Relaxed structures: TaW2

Films of TaW2 with (100) faces were cut to different thicknesses. Each has the bulk's composition, and bare surfaces. The in-plane lattice was held at the bulk's, and all atoms relaxed.

The (100) surface of TaW2 (Fmmm), 4.8 Å film, relaxed in PBEsol (VASP) (doubtful: the cells may differ in a second way, such as a distortion that only some of them made, so their differences needn't come from the stated change):
9
Lattice="7.1216 0 0 -1.4425 4.2971 0 0 0 16.1845" pbc="T T F"
Ta -0.721 2.149 6.589
W 2.446 0.821 6.661
W 3.233 3.476 6.661
Ta 0 0 8.092
W 4.386 1.472 8.092
W 1.293 2.825 8.092
W 2.446 0.821 9.523
W 3.233 3.476 9.523
Ta -0.721 2.149 9.596

The (100) surface of TaW2 (Fmmm), 6.4 Å film, relaxed in PBEsol (VASP) (doubtful: the cell's symmetry or starting geometry may have kept it from a lower structure):
12
Lattice="7.1216 0 0 -1.4425 4.2971 0 0 0 17.7768" pbc="T T F"
Ta -0.721 2.149 6.485
W 2.127 0.714 6.71
W 3.552 3.583 6.71
W 4.238 1.423 8.008
W 1.441 2.874 8.008
Ta 0 0 8.078
Ta -0.721 2.149 9.699
W 2.162 0.726 9.768
W 3.517 3.571 9.768
W 4.274 1.435 11.067
W 1.406 2.862 11.067
Ta 0 0 11.292

The (100) surface of TaW2 (Fmmm), 8.0 Å film, relaxed in PBEsol (VASP) (doubtful: the cells may differ in a second way, such as a distortion that only some of them made, so their differences needn't come from the stated change):
15
Lattice="7.1216 0 0 -1.4425 4.2971 0 0 0 19.3691" pbc="T T F"
Ta -0.721 2.149 6.549
W 2.401 0.806 6.643
W 3.278 3.491 6.643
Ta 0 0 8.031
W 4.298 1.443 8.096
W 1.381 2.854 8.096
W 2.171 0.729 9.685
Ta -0.721 2.149 9.685
W 3.508 3.568 9.685
Ta 0 0 11.338
W 4.298 1.443 11.273
W 1.381 2.854 11.273
W 2.401 0.806 12.726
W 3.278 3.491 12.726
Ta -0.721 2.149 12.82
